Computed properties of TiCo2AsP (P3m1)

This crystal was derived from TiCo2P2 (P-3m1) by making a 1 + 1 superlattice of P and As (0001) planes (on the ordered crystal's own axes).

How was it computed?
We optimised the atoms and lattice with plane-wave r2SCAN in VASP, keeping the symmetry. We then ran the hybrid HSE06 (VASP) and RPA@r2SCAN (VASP) on the result. For comparison we relaxed it with PBEsol (VASP).

Computing times, on virtual CPUs of a shared Intel Xeon server
Method | k-points | One run
r2SCAN (VASP) | 13×13×7 | not given
r2SCAN (GPAW) | 13×13×7 | 3.1 min on 8 CPUs
PBEsol (VASP) | 13×13×7 | not given
SCAN (GPAW) | 13×13×7 | 5.5 min on 4 CPUs
mBEEF (VASP) | 13×13×7 | not given
HSE06 (VASP) | 12×12×6 | not given
RPA@r2SCAN (VASP) | n/a | not given
PBEsol+DMFT (w2dynamics) | 16×16×10 | not given
One run is the wall time to compute the 5-atom cell from scratch, at fixed geometry with those k-points, plus any analysis of its bands, orbitals and charges, which differs between methods. HSE06 (VASP) takes its exact exchange from every second k-point along each axis. The RPA's time for a cell covers about twenty starts of its program, on the primitive cell and several k-meshes, which count as one run. DMFT's k-points and times are for primitive cells, which can have fewer atoms, and one run covers its bands and all the iterations of its loop.

The properties listed below are for a state with no moment on Co. The formation energy's elemental references include orthorhombic P. The RPA's numerical error is about 5 meV per atom in a crystal with a clear gap and 15 in one without, or at times three times that, so it doesn't resolve smaller differences. Its formation energies count from magnetic elements whose own energies can be 0.1 to 0.2 eV per atom off. HSE06 tends to make a metal's bands too wide and its moments too large, so a GGA is often nearer to measurement. The density of states is a broadened average over interpolated bands, and can be 20% or more from the value at the Fermi level itself. A review of the runs doubts the density of states, as the average over energy may be far from the value at the Fermi level itself, and can even change the other way.

Where are the atoms?
The crystal is trigonal (P3m1). Its primitive cell in POSCAR format:
TiCo2AsP
1.0
3.6813 0 0
-1.8406 3.1881 0
0 0 5.8197
As P Ti Co
1 1 1 2
Direct
0.3333 0.6667 0.7482
0.6667 0.3333 0.2589
0 0 0.0148
0.3333 0.6667 0.3471
0.6667 0.3333 0.631

What does the calculation predict?
Property | r2SCAN | HSE06 | PBEsol | RPA@r2SCAN
Formation energy (eV/atom) | −0.622 | n/a | −0.698 | −0.531
Volume per atom (Å³) | 13.66 | n/a | 13.44 | n/a
Density of states within 0.4 eV of E_F (states/eV per atom) | 0.75 | 0.42 | 0.79 | n/a

It has no band gap in r2SCAN, and the states at the Fermi level are mainly Co d and Ti d. It has none in HSE06 either. Dynamical mean-field theory (PBEsol+DMFT in w2dynamics; U = 7.3 eV and J = 0.88 eV on Co d; U = 3.7 eV and J = 0.57 eV on Ti d; a static U of 2 eV on As p and 2 eV on P p) describes the paramagnet at 600 K. Such results depend on U and J, and some true Mott insulators stay metals. The paramagnet is a Fermi liquid. It has a mass enhancement of 1.3 and no large unscreened d moment.

What is known of its stability?
At 0 K, the machine-learned potential SevenNet-l3i5 finds no imaginary vibration in a supercell of 40 atoms.